Monoclinic Al3In2N3Sb2 from first principles

Al3In2N3Sb2 was derived from In5As3Sb2 (Cm; itself made from InAs by substitution) by replacing 60% of the In by Al in an ordered pattern, then replacing As by N.

Method
The geometry is from PBEsol (VASP, 520 eV cutoff) under symmetry constraints. Values from the machine-learned potential PET-OMAD-S follow a separate relaxation.

Computing times, on virtual CPUs of a shared server
Method | k-points | One run
PBEsol (VASP) | 8×8×8 | 3 min on 6 CPUs
PET-OMAD-S | n/a | under 1 s on 1 CPU
One run is the wall time to compute the 10-atom cell from scratch, at fixed geometry with those k-points, plus any analysis of its bands, orbitals and charges, which differs between methods.

The density of states is a broadened average over interpolated bands, and can be 20% or more from the value at the Fermi level itself.

Structure
The crystal is monoclinic (Cm). Its primitive cell in extended XYZ format, in Å:
10
Lattice="0 -3.5009 0 6.2487 1.7504 0.0946 1.8241 -1.7504 8.4535" pbc="T T T"
N 2.557 -3.501 4.892
N 5.255 -1.75 6.629
N 5.641 0 3.691
In 3.108 -1.75 6.086
In 6.536 -1.75 4.79
Al 3.76 0 3.452
Al 5.481 -3.501 7.454
Al 6.49 0 2.041
Sb 7.872 -3.501 8.539
Sb 2.842 -1.75 1.624

Properties
Formation energy (eV/atom): PBEsol gives −0.193, PET-OMAD-S gives −0.206
Volume per atom (Å³): PBEsol gives 18.43, PET-OMAD-S gives 18.36
Bulk modulus (GPa): PET-OMAD-S gives 90
Density of states at E_F (states/eV per atom): PBEsol gives 0.26

It has no band gap in PBEsol.

Stability
At 0 K, PET-OMAD-S finds no imaginary vibration in a supercell of 40 atoms.